Relaxed structures: Sn

In pure Sn, every Sn atom was replaced by Si, Ge, In or Sb. Each began in the structure of Sn, and the atoms and the lattice relaxed within its symmetry.

In (I41/amd), unstable to distortion according to a learned potential, relaxed in PBEsol (VASP):
{"group": "I4_1/amd", "origin": 2, "cell": {"a": 5.88, "c": 3.071}, "sites": [["In", "4a", 0, 0.25, 0.875]]}
